Relaxed structures: SnGe4S4Te

Films of SnGe4S4Te with (11-20) faces were cut to different thicknesses. Each has the bulk's composition, and bare surfaces. Indices refer to the conventional cell of the ordered crystal (R3m). The in-plane lattice was held at the bulk's, and all atoms relaxed.

The (11-20) surface of SnGe4S4Te (R3m), 3.9 Å film, relaxed in PBEsol (VASP):
20
Lattice="16.5159 -0.0003 0 -0.9184 6.6834 0 0 0 14.9473" pbc="T T F"
Te 14.363 5.339 6.364
Sn 12.911 0.965 6.495
Ge 8.989 4.839 6.528
Ge 6.181 2.055 6.553
Ge -0.239 3.288 6.637
Ge 2.48 6.025 6.56
S 1.749 1.154 6.857
S 4.515 3.803 6.903
S 11.008 2.718 6.971
S 7.313 6.571 6.958
S 4.974 0.462 8.044
S 7.773 3.229 7.99
S 10.549 6.06 7.976
S 1.29 4.496 8.091
Ge -0.698 6.629 8.31
Ge 9.448 1.498 8.42
Ge 2.939 2.684 8.388
Ge 5.722 5.397 8.395
Sn 12.452 4.307 8.452
Te 14.822 1.997 8.583

The (11-20) surface of SnGe4S4Te (R3m), 5.8 Å film, relaxed in PBEsol (VASP):
30
Lattice="16.5159 -0.0003 0 -0.9184 6.6834 0 0 0 16.8946" pbc="T T F"
Te 14.522 5.28 6.308
Sn 12.52 0.634 6.356
Ge 8.868 4.942 6.636
S 1.881 1.132 6.697
Ge 6.169 2.285 6.675
S 11.053 2.567 6.652
S 4.598 3.829 6.679
Ge 2.495 6.226 6.74
S 7.341 6.547 6.694
Ge -0.331 3.403 6.765
S 5.012 0.759 8.447
Ge 9.605 1.412 8.447
Te 14.516 1.704 8.447
Ge 3.155 2.643 8.447
S 7.748 3.45 8.447
Sn 12.529 3.979 8.447
S 1.222 4.658 8.447
Ge 5.916 5.387 8.447
S 10.403 5.986 8.447
Ge -0.533 6.605 8.447
Ge -0.331 3.403 10.13
S 1.881 1.132 10.198
Ge 6.169 2.285 10.219
S 11.053 2.567 10.243
S 4.598 3.829 10.216
Ge 2.495 6.226 10.155
S 7.341 6.547 10.201
Ge 8.868 4.942 10.258
Sn 12.52 0.634 10.538
Te 14.522 5.28 10.587

The (11-20) surface of SnGe4S4Te (R3m), 7.8 Å film, relaxed in PBEsol (VASP):
40
Lattice="16.5159 -0.0003 0 -0.9184 6.6834 0 0 0 18.842" pbc="T T F"
Te 14.408 5.327 6.169
Sn 12.709 0.704 6.38
Ge -0.151 3.415 6.527
Ge 6.174 2.167 6.62
S 10.925 2.568 6.624
Ge 8.954 4.865 6.642
Ge 2.494 6.121 6.625
S 1.818 1.232 6.731
S 4.536 3.904 6.803
S 7.295 6.595 6.779
Ge -0.676 6.625 8.146
S 4.985 0.578 8.158
S 7.772 3.296 8.158
Sn 12.446 4.074 8.172
S 1.262 4.56 8.181
S 10.524 5.987 8.235
Ge 9.493 1.424 8.267
Te 14.782 1.931 8.267
Ge 3.002 2.718 8.313
Ge 5.79 5.426 8.329
Ge 6.249 2.084 10.513
Ge 2.542 6.06 10.529
S 10.983 2.645 10.607
Ge 9.033 4.766 10.575
Te 14.322 5.273 10.575
Sn 12.905 0.732 10.67
S 1.721 1.218 10.661
Ge -0.217 3.283 10.696
S 4.526 3.919 10.684
S 7.313 6.638 10.684
S 4.995 0.562 12.039
S 7.754 3.253 12.063
S 1.358 4.574 12.111
Ge 9.413 1.523 12.2
Ge 2.953 2.779 12.217
Ge 5.715 5.509 12.222
S 10.466 5.909 12.218
Ge 0.308 0.073 12.315
Sn 12.25 4.045 12.462
Te 14.867 1.985 12.673
